Trigonal Hf3ZrIn2 from first principles

Hf3ZrIn2 was modelled from Zr2In (P63/mmc) by replacing 75% of the Zr by Hf in an ordered pattern.

How was it computed?
r2SCAN: meta-GGA DFT (our DFT code), gave the structure
HSE06: hybrid DFT (our DFT code), relaxed for itself
PBEsol: plane-wave DFT (our DFT code), relaxed for itself
PET-OMAD-S: machine-learned potential, relaxed for itself

Computing times, on virtual CPUs of a shared AMD EPYC server
Method | k-points | One run
r2SCAN (our DFT code) | 8×8×6 | 50 s on 1 CPU
PBEsol (our DFT code) | 8×8×6 | 26 s on 1 CPU
revTPSS (VASP) | 8×8×6 | not given
HSE06 (our DFT code) | 7×7×5 | 40 s on 6 CPUs
PET-OMAD-S | n/a | under 1 s on 1 CPU
One run is the wall time to compute the 6-atom cell from scratch, at fixed geometry with those k-points, plus any analysis of its bands, orbitals and charges, which differs between methods.

HSE06 tends to make a metal's bands too wide and its moments too large, so a GGA is often nearer to measurement. The density of states is a broadened average over interpolated bands, and can be 20% or more from the value at the Fermi level itself.

Where are the atoms?
Trigonal, P-3m1 (No. 164), with a = 5.005 Å, c = 6.012 Å
Zr 1a (0, 0, 0)
Hf 1b (0, 0, 1/2), 2d (1/3, 2/3, 0.253)
In 2d (2/3, 1/3, 0.249)

What does the calculation predict?
Property | r2SCAN | HSE06 | PBEsol | PET-OMAD-S
Formation energy (eV/atom) | −0.219 | −0.186 | −0.191 | −0.205
Volume per atom (Å³) | 21.74 | 21.90 | 21.14 | 21.20
Bulk modulus (GPa) | n/a | 110 | 114 | 105
Density of states within 0.4 eV of E_F (states/eV per atom) | 0.90 | 0.75 | 0.97 | n/a
Shear modulus (GPa) | n/a | 55 | 52 | 49
Debye temperature from elasticity (K) | n/a | 267 | 259 | 252

It has no band gap in r2SCAN, and the states at the Fermi level are mainly Hf d and Zr d. It has none in HSE06 either.

What is known of its stability?
At 0 K, r2SCAN finds no imaginary vibration at the zone centre.